SrBe2PAs (I4mm)

The starting structure is a calculated one from the Open Quantum Materials Database.

VASP relaxed the cell in HSE06, with PBE PAW potentials (Be, P, As, Sr_sv), a 520 eV cutoff, Gaussian smearing of 0.02 eV, 25% exact exchange screened at 0.2 1/Å, and energies, forces and stresses corrected to twice the k-points along each axis by r2SCAN's change. A copy was also relaxed with r2SCAN (VASP).

Computing times, on virtual CPUs of a shared Intel Xeon server
Method | k-points | One run
HSE06 (VASP) | 6×6×6 | not given
r2SCAN (VASP) | 7×7×7 | not given
rSCAN (GPAW) | 7×7×7 | 3 min on 2 CPUs
TM (VASP) | 7×7×7 | not given
HSEsol (VASP) | 4×4×4 | not given
One run is the wall time to compute the 5-atom cell from scratch, at fixed geometry with those k-points, plus any analysis of its bands, orbitals and charges, which differs between methods. Semilocal runs correct the energies, forces and stresses of HSE06 (VASP) for a coarse k-mesh, and a single run's time leaves them out.

The formation energy's elemental references include orthorhombic P. A mobility here is the drift mobility that phonons alone allow, with no impurities, defects or alloy disorder; a Hall mobility can be 0.6 to 2 times that. It is from the Boltzmann equation at its own method's geometry, with bands fitted to a separate HSE06 run and spin–orbit coupling added. The phonons and couplings are PBEsol's, as the program for them takes no meta-GGA. The phonons are adjusted to match the speeds of sound and zone-centre vibrations of that method, and PBEsol's permittivity is lowered by a rule tuned to measured ones. In tests with r2SCAN the mobility was 0.7 to 1.2 times the highest measured one for the purest crystals (Si, Ge, GaAs and InP). Across 33 crystals this ratio was typically 1.3, as it was with PBEsol, and between 0.8 and 5 in four cases out of five. A change of under about 10% can be numerical.

The crystal is tetragonal (I4mm). Its primitive cell in JSON:
{"lattice_angstrom": [[0.0, -3.7222, 0.0], [-3.7222, 0.0, 0.0], [1.8611, -1.8611, -6.3315]], "species": ["Be", "Be", "P", "As", "Sr"], "fractional": [[0.7425, 0.7575, 0.515], [0.2425, 0.2575, 0.515], [0.6442, 0.3558, 0.7117], [0.3493, 0.6507, 0.3014], [0.9996, 0.0004, 0.0007]]}

Property | Method and value
Band gap (eV) | HSE06 gives 1.26, r2SCAN gives 0.93
Formation energy (eV/atom) | HSE06 gives −0.753, r2SCAN gives −0.782
Volume per atom (Å³) | HSE06 gives 17.54, r2SCAN gives 17.72
Electron mobility at 300 K (mean over directions), in cm²/(V s) | r2SCAN gives 54.7

In HSE06 the gap is indirect; the valence edge is mainly As p and P p. PBEsol+D3(BJ) in the program GPAW disagrees on the band gap, giving 0.44 eV. PBEsol in the program Quantum ESPRESSO disagrees on the band gap, giving 0.50 eV.

At 0 K, PBEsol in the program Quantum ESPRESSO finds no imaginary vibration at the zone centre.